Crystal record: TiZnAl (P-6m2)

TiZnAl was modelled from TiZnGa (P-6m2) by replacing Ga by Al.

How was it computed?
Structure relaxed by r2SCAN in our DFT code. Relaxed separately: the hybrid HSE06 (our DFT code).

Computing times, on virtual CPUs of a shared AMD EPYC server
Method | k-points | One run
r2SCAN (our DFT code) | 11×11×14 | 30 s on 1 CPU
MS2 (GPAW) | 11×11×14 | not given
HSE06 (our DFT code) | 9×9×11 | 38 s on 2 CPUs
HSEsol (our DFT code) | 9×9×11 | 38 s on 2 CPUs
RPA@r2SCAN (VASP) | n/a | not given
PBEsol+DMFT (w2dynamics) | 22×18×18 | not given
One run is the wall time to compute the 3-atom cell from scratch, at fixed geometry with those k-points, plus any analysis of its bands, orbitals and charges, which differs between methods. The RPA's time for a cell covers about twenty starts of its program, on the primitive cell and several k-meshes, which count as one run. DMFT's k-points and times are for primitive cells, which can have fewer atoms, and one run covers its bands and all the iterations of its loop.

The plasma energy is the unscreened one, from the bands' slopes on the Fermi surface, which was sampled on a fine grid of its own, and not on the k-mesh. It is not the plasmon's energy, which is shifted by transitions between bands. Among metals that have been measured, Drude fits to optical data mostly come within 10% of such values for simple and noble metals. They are up to about 40% lower for transition metals and their compounds, and lower still for strongly correlated ones. The mean over directions is a root mean square, and can be far from the value in any one direction: here the values in the basal plane and along c differ by a factor of up to 2.4. The resistivity is only the part that phonons cause in a perfect, ordered crystal, by the Boltzmann equation with harmonic phonons and no thermal expansion. In tests, half of 74 compounds measured 1.1 to 2 times r2SCAN's value, or 1.2 to 2.1 times PBEsol's, in part from their defects. A quarter measured more, carbides often several times as much, and a few about a third less than was computed. The mean over directions is the inverse of the mean conductivity, and is near a polycrystal's value. HSE06 tends to make a metal's bands too wide and its moments too large, so a GGA is often nearer to measurement.

Where are the atoms?
data_TiZnAl
_symmetry_space_group_name_H-M 'P-6m2'
_symmetry_Int_Tables_number 187
_cell_length_a 4.249
_cell_length_b 4.249
_cell_length_c 2.941
_cell_angle_alpha 90
_cell_angle_beta 90
_cell_angle_gamma 120
loop_
_atom_site_label
_atom_site_fract_x
_atom_site_fract_y
_atom_site_fract_z
Ti1 0 0 0
Zn1 0.3333 0.6667 0.5
Al1 0.6667 0.3333 0.5

What does the calculation predict?
Property | Method and value
Formation energy (eV/atom) | r2SCAN gives −0.366, HSE06 gives −0.324
Volume per atom (Å³) | r2SCAN gives 15.33, HSE06 gives 15.42
Resistivity from phonons at 300 K (mean over directions), in μΩ cm | r2SCAN gives 28.0
Drude plasma energy (mean over directions), in eV | r2SCAN gives 3.37

It has no band gap in r2SCAN, and the states at the Fermi level are mainly Ti d. It has none in HSE06 or HSEsol either. Dynamical mean-field theory (PBEsol+DMFT in w2dynamics; U = 3.7 eV and J = 0.57 eV on Ti d) describes the paramagnet at 600 K. Such results depend on U and J. The paramagnet is a Fermi liquid. It has a mass enhancement of 1.2 and no large unscreened d moment.

What is known of its stability?
At 0 K, r2SCAN finds no imaginary vibration in a supercell of 192 atoms. The RPA's numerical error is about 5 meV per atom in a crystal with a clear gap and 15 in one without, or at times three times that, so it doesn't resolve smaller differences. In RPA@r2SCAN (VASP), at the r2SCAN geometry, this crystal's formation energy from the elements is −0.314 eV/atom.